Relaxed structures: IrNiGeSi

Films of IrNiGeSi with (010) faces were cut to different thicknesses. Each has the bulk's composition, and bare surfaces. Indices refer to the conventional cell of the ordered crystal (Pmc21). The in-plane lattice was held at the bulk's, and all atoms relaxed.

IrNiGeSi (Pmc21), relaxed in PBEsol (GPAW):
{"group": "Pmc2_1", "cell": {"a": 3.423, "b": 5.919, "c": 5.388}, "sites": [["Ge", "2a", 0, 0.3433, 0.1815], ["Ir", "2a", 0, 0.0573, 0.5075], ["Ni", "2b", 0.5, 0.4421, 0.4959], ["Si", "2b", 0.5, 0.1786, 0.8151]]}

The (010) surface of IrNiGeSi (Pmc21), 5.9 Å film, relaxed in PBEsol (GPAW):
8
Lattice="5.3889 0 0 0 3.4225 0 0 0 18.2392" pbc="T T F"
Ir 2.923 0 6.74
Si 4.303 1.711 7.311
Ge 0.936 0 8.047
Ni 2.615 1.711 8.867
Ni 5.31 1.711 9.372
Ge 3.631 0 10.192
Si 1.609 1.711 10.928
Ir 0.229 0 11.499

The (010) surface of IrNiGeSi (Pmc21), 11.8 Å film, relaxed in PBEsol (GPAW):
16
Lattice="5.3889 0 0 0 3.4225 0 0 0 24.1599" pbc="T T F"
Ir 2.943 0 6.738
Si 4.338 1.711 7.312
Ge 0.955 0 8.057
Ni 2.611 1.711 8.822
Ni 5.362 1.711 9.416
Ge 3.654 0 10.048
Si 1.672 1.711 11.007
Ir 0.02 0 11.737
Ir 2.715 0 12.423
Si 4.367 1.711 13.153
Ge 0.96 0 14.112
Ni 2.667 1.711 14.743
Ni 5.305 1.711 15.338
Ge 3.65 0 16.103
Si 1.643 1.711 16.848
Ir 0.249 0 17.422

The (010) surface of IrNiGeSi (Pmc21), 17.8 Å film, relaxed in PBEsol (GPAW):
24
Lattice="5.3889 0 0 0 3.4225 0 0 0 30.0806" pbc="T T F"
Ir 2.951 0 6.728
Si 4.346 1.711 7.305
Ge 0.968 0 8.055
Ni 2.621 1.711 8.818
Ni 5.37 1.711 9.412
Ge 3.66 0 10.048
Si 1.682 1.711 11.005
Ir 0.027 0 11.735
Ir 2.719 0 12.418
Si 4.374 1.711 13.143
Ge 0.963 0 14.11
Ni 2.654 1.711 14.707
Ni 5.348 1.711 15.374
Ge 3.657 0 15.97
Si 1.679 1.711 16.937
Ir 0.024 0 17.662
Ir 2.721 0 18.345
Si 4.376 1.711 19.076
Ge 0.966 0 20.033
Ni 2.675 1.711 20.669
Ni 5.315 1.711 21.262
Ge 3.662 0 22.026
Si 1.651 1.711 22.776
Ir 0.257 0 23.352
